Relaxed structures: AgCuO4

Hydrostatic pressure was applied to AgCuO4. The atoms and the lattice relaxed at each pressure.

AgCuO4 (Amm2), at 2.5 GPa, relaxed in PBEsol (VASP):
{"group": "Amm2", "cell": {"a": 4.205, "b": 2.945, "c": 9.757}, "sites": [["Ag", "2a", 0, 0, 0.8484], ["Cu", "2b", 0.5, 0, 0.1508], ["O", "2a", 0, 0, 0.2056], ["O", "2a", 0, 0, 0.4894], ["O", "2b", 0.5, 0, 0.528], ["O", "2b", 0.5, 0, 0.7777]]}

AgCuO4 (Amm2), at 5 GPa, relaxed in PBEsol (VASP):
{"group": "Amm2", "cell": {"a": 4.162, "b": 2.949, "c": 9.614}, "sites": [["Ag", "2a", 0, 0, 0.8482], ["Cu", "2b", 0.5, 0, 0.1509], ["O", "2a", 0, 0, 0.2028], ["O", "2a", 0, 0, 0.4911], ["O", "2b", 0.5, 0, 0.5263], ["O", "2b", 0.5, 0, 0.7807]]}

AgCuO4 (Amm2), at 7.5 GPa, relaxed in PBEsol (VASP):
{"group": "Amm2", "cell": {"a": 4.134, "b": 2.949, "c": 9.496}, "sites": [["Ag", "2a", 0, 0, 0.8481], ["Cu", "2b", 0.5, 0, 0.1508], ["O", "2a", 0, 0, 0.2009], ["O", "2a", 0, 0, 0.4925], ["O", "2b", 0.5, 0, 0.5249], ["O", "2b", 0.5, 0, 0.7827]]}
